Relaxed structures: SnSi6C4Ge3

In SnSi6C4Ge3, one Si atom in 18 (site 1 of 6) was replaced by B, Al or In. All runs used one cell of 42 atoms, in which the atoms and the lattice relaxed.

SnSi6C4Ge3 (P1), relaxed in r2SCAN:
42
Lattice="-5.2193 -3.013 -0.0002 -5.2194 3.0132 -0.0008 -0.0021 2.0106 -20.515" pbc="T T T"
Ge -5.22 -1.003 -20.426
Ge -6.96 2.011 -20.427
Ge -3.48 2.011 -20.426
Si -6.96 0.002 -19.366
Si -3.48 0.002 -19.366
Si -5.22 3.015 -19.367
C -6.961 0.002 -17.504
C -3.481 0.002 -17.503
C -5.221 3.015 -17.504
Sn -8.7 1.006 -16.717
Sn -5.221 1.006 -16.717
Sn -1.741 1.006 -16.716
C -8.701 1.006 -14.512
C -5.221 1.006 -14.512
C -1.741 1.006 -14.512
Si -5.221 -1.003 -13.972
Si -6.961 2.01 -13.972
Si -3.481 2.01 -13.972
C -5.221 -1.003 -12.081
C -6.961 2.011 -12.081
C -3.481 2.011 -12.081
Si -6.961 0.002 -11.533
Si -3.481 0.002 -11.533
Si -5.221 3.015 -11.533
Ge -6.96 0.001 -9.159
Ge -3.481 0.001 -9.159
Ge -5.221 3.014 -9.159
Si -8.7 1.005 -8.121
Si -5.221 1.005 -8.121
Si -1.741 1.005 -8.121
Ge -8.699 1.003 -5.779
Ge -5.22 1.003 -5.779
Ge -1.74 1.003 -5.778
Si -5.22 -1.006 -4.729
Si -6.959 2.007 -4.73
Si -3.48 2.007 -4.729
C -5.22 -1.003 -2.824
C -6.959 2.01 -2.825
C -3.48 2.01 -2.824
Si -6.96 0.001 -2.275
Si -3.48 0.001 -2.275
Si -5.22 3.014 -2.275

SnSi6C4Ge3 (P1), relaxed in PBEsol:
42
Lattice="-5.1501 -2.974 -0.0007 -5.1502 2.9742 0.001 0.0007 1.9768 -20.7059" pbc="T T T"
Ge -5.15 -0.996 -20.633
Ge -6.866 1.978 -20.633
Ge -3.433 1.978 -20.633
Si -6.866 -0.004 -19.504
Si -3.433 -0.004 -19.504
Si -5.15 2.97 -19.503
C -6.866 -0.004 -17.649
C -3.433 -0.004 -17.649
C -5.15 2.97 -17.648
Sn -8.583 0.987 -16.842
Sn -5.15 0.987 -16.843
Sn -1.716 0.987 -16.843
C -8.583 0.987 -14.644
C -5.149 0.987 -14.645
C -1.716 0.987 -14.645
Si -5.149 -0.996 -14.116
Si -6.866 1.979 -14.115
Si -3.433 1.978 -14.115
C -5.149 -0.997 -12.218
C -6.866 1.978 -12.217
C -3.433 1.978 -12.217
Si -6.866 -0.005 -11.695
Si -3.433 -0.005 -11.696
Si -5.149 2.969 -11.695
Ge -6.866 -0.004 -9.308
Ge -3.433 -0.004 -9.308
Ge -5.149 2.97 -9.307
Si -8.583 0.987 -8.183
Si -5.149 0.987 -8.183
Si -1.716 0.987 -8.183
Ge -8.584 0.991 -5.847
Ge -5.151 0.991 -5.847
Ge -1.717 0.991 -5.847
Si -5.151 -0.992 -4.718
Si -6.867 1.982 -4.717
Si -3.434 1.982 -4.717
C -5.15 -0.991 -2.816
C -6.867 1.983 -2.815
C -3.433 1.983 -2.815
Si -6.867 0 -2.299
Si -3.433 0 -2.299
Si -5.15 2.974 -2.298

SnSi6C4Ge3 (P1), relaxed in HSE06:
42
Lattice="-5.2079 -3.0063 0.0001 -5.2078 3.0062 -0.0006 -0.001 2.0063 -20.5061" pbc="T T T"
Ge -5.208 -1 -20.411
Ge -6.944 2.006 -20.411
Ge -3.472 2.006 -20.411
Si -6.944 0.002 -19.346
Si -3.472 0.002 -19.345
Si -5.208 3.008 -19.346
C -6.944 0.002 -17.482
C -3.472 0.002 -17.482
C -5.208 3.008 -17.482
Sn -8.68 1.004 -16.709
Sn -5.208 1.004 -16.709
Sn -1.737 1.004 -16.709
C -8.68 1.004 -14.513
C -5.209 1.004 -14.513
C -1.737 1.004 -14.512
Si -5.209 -1 -13.972
Si -6.944 2.006 -13.972
Si -3.473 2.006 -13.972
C -5.209 -1 -12.084
C -6.945 2.006 -12.085
C -3.473 2.006 -12.084
Si -6.945 0.002 -11.54
Si -3.473 0.002 -11.54
Si -5.209 3.008 -11.54
Ge -6.945 0.001 -9.164
Ge -3.473 0.001 -9.164
Ge -5.209 3.007 -9.164
Si -8.681 1.003 -8.119
Si -5.209 1.003 -8.119
Si -1.737 1.003 -8.119
Ge -8.68 1.001 -5.776
Ge -5.208 1.001 -5.775
Ge -1.737 1.001 -5.775
Si -5.209 -1.003 -4.72
Si -6.944 2.003 -4.72
Si -3.473 2.003 -4.72
C -5.207 -1.001 -2.817
C -6.943 2.005 -2.818
C -3.471 2.005 -2.818
Si -6.943 0 -2.272
Si -3.472 0 -2.272
Si -5.207 3.007 -2.273

B substituting for Si (site 1 of 6) in SnSi6C4Ge3 (P1), 1 in 18, relaxed in r2SCAN:
42
Lattice="-5.176 -2.9881 0 -5.176 2.9881 -0.0001 0.0002 1.992 -20.4901" pbc="T T T"
Ge -5.176 -0.996 -20.404
Ge -6.901 1.992 -20.404
Si -6.952 -0.03 -19.371
Si -3.45 0.059 -19.371
Si -5.125 2.958 -19.371
C -6.913 -0.007 -17.509
C -3.45 0.014 -17.509
C -5.164 2.981 -17.509
Sn -8.626 1.003 -16.715
Sn -5.182 0.992 -16.715
Sn -1.719 0.992 -16.715
C -8.626 1 -14.506
C -5.179 0.994 -14.506
C -1.722 0.994 -14.506
Si -5.175 -0.996 -13.965
Si -6.902 1.992 -13.965
Si -3.451 1.991 -13.968
C -5.175 -0.996 -12.071
C -6.902 1.992 -12.071
C -3.451 1.991 -12.073
Si -6.901 0 -11.526
Si -3.451 0 -11.521
Si -5.176 2.988 -11.526
Ge -6.902 0 -9.153
Ge -5.175 2.988 -9.153
Ge -3.451 0 -9.14
Si -8.627 0.991 -8.082
Si -5.181 0.998 -8.082
Si -1.72 0.998 -8.082
Ge -8.627 0.97 -5.743
Ge -5.199 1.009 -5.744
Ge -1.702 1.009 -5.744
Si -5.143 -0.977 -4.648
Si -6.934 2.011 -4.649
Si -3.451 1.954 -4.649
C -5.082 -0.942 -2.769
C -3.451 1.883 -2.77
C -6.996 2.047 -2.769
Si -6.901 0 -2.265
B -3.451 0 -2.275
Si -5.176 2.988 -2.265
Ge -3.451 0 -0.127

B substituting for Si (site 1 of 6) in SnSi6C4Ge3 (P1), 1 in 18, relaxed in PBEsol:
42
Lattice="-5.1029 -2.9463 0 -5.1029 2.9463 -0.0002 -0.0001 1.9645 -20.6949" pbc="T T T"
Ge -5.103 -0.982 -20.622
Ge -6.804 1.964 -20.623
Si -6.867 -0.036 -19.519
Si -3.402 0.073 -19.519
Si -5.04 2.91 -19.519
C -6.816 -0.007 -17.668
C -3.402 0.013 -17.668
C -5.091 2.939 -17.668
Sn -8.505 0.99 -16.846
Sn -5.11 0.978 -16.846
Sn -1.694 0.978 -16.846
C -8.505 0.985 -14.648
C -5.106 0.981 -14.648
C -1.699 0.981 -14.648
Si -5.103 -0.982 -14.114
Si -6.804 1.965 -14.114
Si -3.402 1.964 -14.117
C -5.103 -0.982 -12.214
C -6.805 1.965 -12.214
C -3.402 1.964 -12.216
Si -6.804 0 -11.688
Si -3.402 0 -11.683
Si -5.103 2.947 -11.688
Ge -6.804 0.001 -9.303
Ge -3.402 0.001 -9.289
Ge -5.102 2.947 -9.303
Si -8.505 0.978 -8.148
Si -5.108 0.986 -8.148
Si -1.696 0.986 -8.148
Ge -8.505 0.949 -5.817
Ge -5.131 0.998 -5.816
Ge -1.673 0.998 -5.816
Si -5.065 -0.961 -4.654
Si -3.402 1.921 -4.655
Si -6.841 1.985 -4.655
C -4.975 -0.909 -2.767
C -3.402 1.817 -2.767
C -6.931 2.038 -2.767
Si -6.804 0 -2.296
B -3.402 0 -2.328
Si -5.103 2.946 -2.296
Ge -3.402 0 -0.158

B substituting for Si (site 1 of 6) in SnSi6C4Ge3 (P1), 1 in 18, relaxed in HSE06:
42
Lattice="-5.1644 -2.9819 -0.0002 -5.1644 2.9819 0.0001 0.0002 1.9868 -20.4788" pbc="T T T"
Ge -5.164 -0.995 -20.39
Ge -6.886 1.987 -20.389
Si -6.94 -0.032 -19.35
Si -3.443 0.062 -19.35
Si -5.11 2.95 -19.35
C -6.898 -0.008 -17.486
C -3.443 0.013 -17.486
C -5.152 2.974 -17.486
Sn -8.607 1.001 -16.707
Sn -5.171 0.989 -16.707
Sn -1.715 0.989 -16.707
C -8.607 0.997 -14.505
C -5.168 0.991 -14.505
C -1.718 0.991 -14.505
Si -5.164 -0.995 -13.962
Si -6.887 1.987 -13.962
Si -3.443 1.986 -13.965
C -5.164 -0.995 -12.072
C -6.887 1.987 -12.072
C -3.443 1.986 -12.074
Si -6.886 -0.001 -11.527
Si -3.443 -0.001 -11.519
Si -5.164 2.981 -11.526
Ge -6.886 -0.001 -9.155
Ge -5.164 2.981 -9.155
Ge -3.443 0 -9.136
Si -8.607 0.986 -8.081
Si -5.172 0.997 -8.08
Si -1.714 0.997 -8.08
Ge -8.607 0.965 -5.739
Ge -5.19 1.008 -5.739
Ge -1.696 1.008 -5.739
Si -5.129 -0.974 -4.639
Si -3.443 1.948 -4.639
Si -6.921 2.008 -4.639
C -5.064 -0.936 -2.762
C -3.443 1.872 -2.762
C -6.987 2.046 -2.762
Si -6.886 0 -2.266
B -3.443 0 -2.284
Si -5.164 2.982 -2.266
Ge -3.443 0 -0.132

Al substituting for Si (site 1 of 6) in SnSi6C4Ge3 (P1), 1 in 18, relaxed in r2SCAN:
42
Lattice="-5.2172 -3.0122 -0.0001 -5.2172 3.0122 0.0001 0 2.0077 -20.5914" pbc="T T T"
Ge -5.217 -1.004 -20.51
Ge -6.956 2.008 -20.51
Ge -3.478 2.008 -20.499
Si -6.964 -0.005 -19.41
Si -3.478 0.008 -19.41
Si -5.21 3.008 -19.41
C -6.95 0.003 -17.544
C -3.478 -0.008 -17.544
C -5.223 3.015 -17.544
Sn -8.695 1 -16.764
Sn -5.214 1.005 -16.764
Sn -1.742 1.005 -16.764
C -8.695 1.002 -14.553
C -5.215 1.005 -14.553
C -1.741 1.005 -14.553
Si -5.219 -1.005 -14.014
Si -6.955 2.007 -14.014
Si -3.478 2.009 -14.012
C -5.219 -1.005 -12.122
C -6.955 2.007 -12.121
C -3.478 2.009 -12.12
Si -6.956 -0.001 -11.565
Si -3.478 -0.001 -11.578
Si -5.217 3.012 -11.565
Ge -6.956 0 -9.186
Ge -3.478 -0.001 -9.218
Ge -5.217 3.012 -9.186
Si -8.695 1.017 -8.157
Si -5.206 0.997 -8.158
Si -1.751 0.997 -8.158
Ge -8.695 1.03 -5.814
Ge -5.195 0.991 -5.815
Ge -1.761 0.991 -5.815
Si -5.249 -1.022 -4.736
Si -6.924 1.99 -4.736
Si -3.478 2.045 -4.736
C -5.33 -1.069 -2.859
C -6.843 1.943 -2.859
C -3.478 2.139 -2.859
Al -3.478 0 -2.353
Si -6.956 0 -2.33
Si -5.217 3.012 -2.329

Al substituting for Si (site 1 of 6) in SnSi6C4Ge3 (P1), 1 in 18, relaxed in PBEsol:
42
Lattice="-5.1527 -2.975 0.0001 -5.1527 2.9749 0 0 1.9836 -20.7712" pbc="T T T"
Ge -5.153 -0.992 -20.699
Ge -6.87 1.983 -20.699
Ge -3.435 1.983 -20.699
Si -6.88 -0.006 -19.534
Si -3.435 0.012 -19.534
Si -5.143 2.969 -19.534
C -6.865 0.003 -17.679
C -3.435 -0.006 -17.679
C -5.158 2.978 -17.679
Sn -8.588 0.989 -16.875
Sn -5.15 0.993 -16.875
Sn -1.72 0.993 -16.875
C -8.588 0.991 -14.675
C -5.151 0.992 -14.675
C -1.719 0.992 -14.675
Si -5.154 -0.992 -14.148
Si -6.869 1.983 -14.148
Si -3.435 1.985 -14.146
C -5.154 -0.992 -12.249
C -6.869 1.983 -12.249
C -3.435 1.985 -12.248
Si -6.87 0 -11.722
Si -3.435 0 -11.732
Si -5.153 2.975 -11.722
Ge -3.435 0 -9.356
Ge -6.87 0.001 -9.329
Ge -5.153 2.976 -9.329
Si -8.588 1.005 -8.216
Si -5.142 0.986 -8.216
Si -1.728 0.986 -8.216
Ge -8.588 1.022 -5.882
Ge -5.126 0.976 -5.882
Ge -1.744 0.976 -5.882
Si -5.188 -1.012 -4.737
Si -6.835 1.963 -4.738
Si -3.435 2.024 -4.737
C -5.269 -1.059 -2.859
C -6.754 1.916 -2.859
C -3.435 2.117 -2.859
Al -3.435 0 -2.391
Si -6.87 0 -2.346
Si -5.153 2.975 -2.346

Al substituting for Si (site 1 of 6) in SnSi6C4Ge3 (P1), 1 in 18, relaxed in HSE06:
42
Lattice="-5.2082 -3.0072 -0.0001 -5.2082 3.0072 0.0001 0 2.0039 -20.5803" pbc="T T T"
Ge -5.208 -1.003 -20.497
Ge -6.944 2.004 -20.497
Ge -3.472 2.004 -20.484
Si -6.951 -0.005 -19.388
Si -3.472 0.007 -19.388
Si -5.201 3.003 -19.387
C -6.938 0.003 -17.52
C -3.472 -0.008 -17.52
C -5.214 3.01 -17.52
Sn -8.68 0.998 -16.756
Sn -5.205 1.003 -16.756
Sn -1.739 1.003 -16.756
C -8.68 1 -14.552
C -5.206 1.002 -14.552
C -1.738 1.002 -14.552
Si -5.21 -1.004 -14.011
Si -6.943 2.003 -14.011
Si -3.472 2.006 -14.009
C -5.21 -1.004 -12.122
C -6.943 2.003 -12.122
C -3.472 2.005 -12.121
Si -6.944 -0.001 -11.564
Si -3.472 -0.001 -11.58
Si -5.208 3.006 -11.564
Ge -6.944 0 -9.184
Ge -3.472 -0.001 -9.221
Ge -5.208 3.007 -9.184
Si -8.68 1.018 -8.156
Si -5.195 0.994 -8.157
Si -1.75 0.994 -8.157
Ge -8.68 1.031 -5.811
Ge -5.184 0.988 -5.812
Ge -1.761 0.988 -5.812
Si -5.243 -1.022 -4.729
Si -6.91 1.985 -4.729
Si -3.472 2.045 -4.729
C -5.326 -1.07 -2.855
C -6.827 1.937 -2.855
C -3.472 2.14 -2.855
Al -3.472 0 -2.357
Si -6.944 0 -2.331
Si -5.208 3.007 -2.331

In substituting for Si (site 1 of 6) in SnSi6C4Ge3 (P1), 1 in 18, relaxed in r2SCAN:
42
Lattice="-5.2472 -3.0295 0 -5.2472 3.0295 0 0 2.0194 -20.6213" pbc="T T T"
Ge -5.247 -1.01 -20.546
Ge -6.996 2.019 -20.546
Ge -3.498 2.02 -20.393
Si -6.974 0.013 -19.418
Si -3.498 -0.026 -19.419
Si -5.27 3.042 -19.418
C -6.981 0.009 -17.547
C -3.498 -0.018 -17.548
C -5.262 3.038 -17.547
Sn -8.745 1.001 -16.777
Sn -5.239 1.014 -16.777
Sn -1.757 1.014 -16.777
C -8.745 1.004 -14.565
C -5.242 1.012 -14.565
C -1.754 1.012 -14.565
Si -5.25 -1.012 -14.026
Si -6.994 2.018 -14.026
Si -3.498 2.023 -14.022
C -5.25 -1.011 -12.136
C -6.994 2.018 -12.136
C -3.498 2.022 -12.132
Si -6.996 0 -11.572
Si -3.498 0 -11.596
Si -5.247 3.029 -11.572
Ge -6.996 0 -9.19
Ge -3.498 -0.001 -9.247
Ge -5.248 3.03 -9.189
Si -8.745 1.034 -8.187
Si -5.226 0.998 -8.187
Si -1.771 0.998 -8.187
Ge -5.206 0.986 -5.841
Ge -1.79 0.986 -5.841
Ge -8.745 1.057 -5.841
Si -5.306 -1.044 -4.773
Si -6.938 1.986 -4.773
Si -3.498 2.087 -4.773
C -5.492 -1.151 -2.913
C -6.751 1.878 -2.913
C -3.498 2.302 -2.912
Si -6.996 0 -2.363
Si -5.247 3.029 -2.363
In -3.498 0 -2.319

In substituting for Si (site 1 of 6) in SnSi6C4Ge3 (P1), 1 in 18, relaxed in PBEsol:
42
Lattice="-5.1895 -2.9963 0.0001 -5.1895 2.9962 -0.0002 -0.0001 1.9983 -20.7683" pbc="T T T"
Ge -5.19 -0.998 -20.697
Ge -6.919 1.998 -20.697
Ge -3.46 1.998 -20.549
Si -6.895 0.015 -19.514
Si -3.46 -0.028 -19.514
Si -5.214 3.011 -19.514
C -6.905 0.009 -17.655
C -3.46 -0.016 -17.656
C -5.204 3.005 -17.655
Sn -8.649 0.991 -16.863
Sn -5.181 1.004 -16.863
Sn -1.738 1.004 -16.863
C -8.649 0.996 -14.663
C -5.185 1.001 -14.663
C -1.734 1.001 -14.663
Si -5.192 -0.999 -14.141
Si -6.917 1.997 -14.141
Si -3.46 2.001 -14.136
C -5.192 -0.999 -12.243
C -6.917 1.997 -12.243
C -3.46 2.002 -12.239
Si -6.92 0.001 -11.719
Si -3.46 0.001 -11.74
Si -5.189 2.997 -11.719
Ge -3.46 0 -9.373
Ge -6.919 0.001 -9.32
Ge -5.19 2.997 -9.32
Si -8.649 1.023 -8.236
Si -5.169 0.988 -8.236
Si -1.751 0.988 -8.236
Ge -5.141 0.971 -5.898
Ge -1.778 0.971 -5.898
Ge -8.649 1.054 -5.898
Si -5.254 -1.036 -4.77
Si -6.855 1.96 -4.77
Si -3.46 2.072 -4.77
C -5.428 -1.137 -2.908
C -6.681 1.86 -2.908
C -3.46 2.273 -2.908
Si -6.919 0 -2.367
Si -5.189 2.996 -2.367
In -3.46 0 -2.331

In substituting for Si (site 1 of 6) in SnSi6C4Ge3 (P1), 1 in 18, relaxed in HSE06:
42
Lattice="-5.2346 -3.0224 -0.0001 -5.2346 3.0224 0.0001 0 2.0145 -20.6199" pbc="T T T"
Ge -5.235 -1.008 -20.542
Ge -6.979 2.014 -20.542
Ge -3.49 2.015 -20.391
Si -6.957 0.013 -19.403
Si -3.49 -0.026 -19.403
Si -5.257 3.035 -19.403
C -6.965 0.008 -17.531
C -3.49 -0.017 -17.532
C -5.249 3.031 -17.531
Sn -8.724 0.999 -16.776
Sn -5.227 1.011 -16.776
Sn -1.753 1.011 -16.776
C -8.724 1.002 -14.571
C -5.23 1.01 -14.571
C -1.75 1.01 -14.571
Si -5.237 -1.009 -14.031
Si -6.977 2.013 -14.031
Si -3.49 2.018 -14.027
C -5.237 -1.009 -12.144
C -6.977 2.013 -12.144
C -3.49 2.017 -12.141
Si -6.98 0 -11.58
Si -3.49 0 -11.606
Si -5.235 3.022 -11.58
Ge -3.49 -0.001 -9.257
Ge -6.979 0 -9.196
Ge -5.235 3.022 -9.196
Si -8.724 1.033 -8.189
Si -5.212 0.994 -8.189
Si -1.768 0.994 -8.189
Ge -5.191 0.982 -5.842
Ge -1.788 0.982 -5.842
Ge -8.724 1.057 -5.842
Si -5.295 -1.043 -4.766
Si -6.919 1.98 -4.766
Si -3.49 2.085 -4.765
C -5.476 -1.147 -2.906
C -6.738 1.875 -2.906
C -3.49 2.294 -2.906
Si -6.979 0 -2.364
Si -5.235 3.022 -2.364
In -3.49 0 -2.322
